Relaxed structures: Pd

In pure Pd, a fraction x of the Pd atoms was replaced by Pt. Every composition used one cell of 4 atoms, and the atoms and the lattice relaxed.

Pd (Fm-3m), relaxed in SCAN (VASP):
{"group": "Fm-3m", "cell": {"a": 3.897}, "sites": [["Pd", "4a", 0, 0, 0]]}

Pd3Pt (Pm-3m), relaxed in PBEsol (VASP):
{"group": "Pm-3m", "cell": {"a": 3.881}, "sites": [["Pd", "3c", 0, 0.5, 0.5], ["Pt", "1a", 0, 0, 0]]}

PdPt (P4/mmm), relaxed in PBEsol (VASP):
{"group": "P4/mmm", "cell": {"a": 2.756, "c": 3.878}, "sites": [["Pd", "1d", 0.5, 0.5, 0.5], ["Pt", "1a", 0, 0, 0]]}

PdPt (P4/mmm), relaxed in SCAN (VASP):
{"group": "P4/mmm", "cell": {"a": 2.748, "c": 3.897}, "sites": [["Pd", "1d", 0.5, 0.5, 0.5], ["Pt", "1a", 0, 0, 0]]}

PdPt3 (Pm-3m), relaxed in PBEsol (VASP):
{"group": "Pm-3m", "cell": {"a": 3.903}, "sites": [["Pd", "1b", 0.5, 0.5, 0.5], ["Pt", "3d", 0, 0, 0.5]]}
